Relaxed structures: NdAlSi

Biaxial strain was applied to NdAlSi in the (001) plane. Positive strain is tensile. Indices refer to the conventional cell of the ordered crystal (I41md). The atoms and the rest of the lattice relaxed, so that the only stress is the imposed one.

NdAlSi (I41md), spin-polarized, relaxed in PBE (VASP):
{"group": "I4_1md", "cell": {"a": 4.256, "c": 14.578}, "sites": [["Al", "4a", 0, 0, 0.7919], ["Nd", "4a", 0, 0, 0.3749], ["Si", "4a", 0, 0, 0.9582]]}

NdAlSi (I41md), -1.5% biaxial strain in the (001) plane, spin-polarized, relaxed in PBE (VASP):
{"group": "I4_1md", "cell": {"a": 4.192, "c": 14.696}, "sites": [["Al", "4a", 0, 0, 0.7921], ["Nd", "4a", 0, 0, 0.3756], ["Si", "4a", 0, 0, 0.9573]]}

NdAlSi (I41md), +1.5% biaxial strain in the (001) plane, spin-polarized, relaxed in PBE (VASP):
{"group": "I4_1md", "cell": {"a": 4.319, "c": 14.47}, "sites": [["Al", "4a", 0, 0, 0.7917], ["Nd", "4a", 0, 0, 0.3742], ["Si", "4a", 0, 0, 0.9591]]}

NdAlSi (I41md), +3% biaxial strain in the (001) plane, other dimensions held, spin-polarized, relaxed in PBE (VASP):
{"group": "I4_1md", "cell": {"a": 4.383, "c": 14.578}, "sites": [["Al", "4a", 0, 0, 0.7917], ["Nd", "4a", 0, 0, 0.3739], ["Si", "4a", 0, 0, 0.9594]]}
